Relaxed structures: CsPbBr3

In CsPbBr3, every Pb atom was replaced by Ca or Sn. Each began in the structure of CsPbBr3, and the atoms and the lattice relaxed within its symmetry.

CsPbBr3 (Pm-3m), unstable to distortion according to a learned potential, relaxed in PBE (VASP):
{"group": "Pm-3m", "cell": {"a": 6.01}, "sites": [["Br", "3c", 0, 0.5, 0.5], ["Cs", "1a", 0, 0, 0], ["Pb", "1b", 0.5, 0.5, 0.5]]}

CsPbBr3 (Pm-3m), unstable to distortion according to a learned potential, relaxed in r2SCAN+D3(BJ) (VASP):
{"group": "Pm-3m", "cell": {"a": 5.895}, "sites": [["Br", "3c", 0, 0.5, 0.5], ["Cs", "1a", 0, 0, 0], ["Pb", "1b", 0.5, 0.5, 0.5]]}

CsCaBr3 (Pm-3m), relaxed in PBE (VASP):
{"group": "Pm-3m", "cell": {"a": 5.77}, "sites": [["Br", "3c", 0, 0.5, 0.5], ["Ca", "1b", 0.5, 0.5, 0.5], ["Cs", "1a", 0, 0, 0]]}

CsSnBr3 (Pm-3m), unstable to distortion according to a learned potential, relaxed in PBE (VASP):
{"group": "Pm-3m", "cell": {"a": 5.91}, "sites": [["Br", "3c", 0, 0.5, 0.5], ["Cs", "1a", 0, 0, 0], ["Sn", "1b", 0.5, 0.5, 0.5]]}

CsSnBr3 (Pm-3m), unstable to distortion according to a learned potential, relaxed in r2SCAN+D3(BJ) (VASP):
{"group": "Pm-3m", "cell": {"a": 5.798}, "sites": [["Br", "3c", 0, 0.5, 0.5], ["Cs", "1a", 0, 0, 0], ["Sn", "1b", 0.5, 0.5, 0.5]]}

CsCaBr3 (Pm-3m), held on the lattice of CsPbBr3, relaxed in PBE (VASP):
{"group": "Pm-3m", "cell": {"a": 6.01}, "sites": [["Br", "3c", 0, 0.5, 0.5], ["Ca", "1b", 0.5, 0.5, 0.5], ["Cs", "1a", 0, 0, 0]]}

CsCaBr3 (Pm-3m), held on the lattice of CsPbBr3, relaxed in r2SCAN+D3(BJ) (VASP):
{"group": "Pm-3m", "cell": {"a": 5.895}, "sites": [["Br", "3c", 0, 0.5, 0.5], ["Ca", "1b", 0.5, 0.5, 0.5], ["Cs", "1a", 0, 0, 0]]}
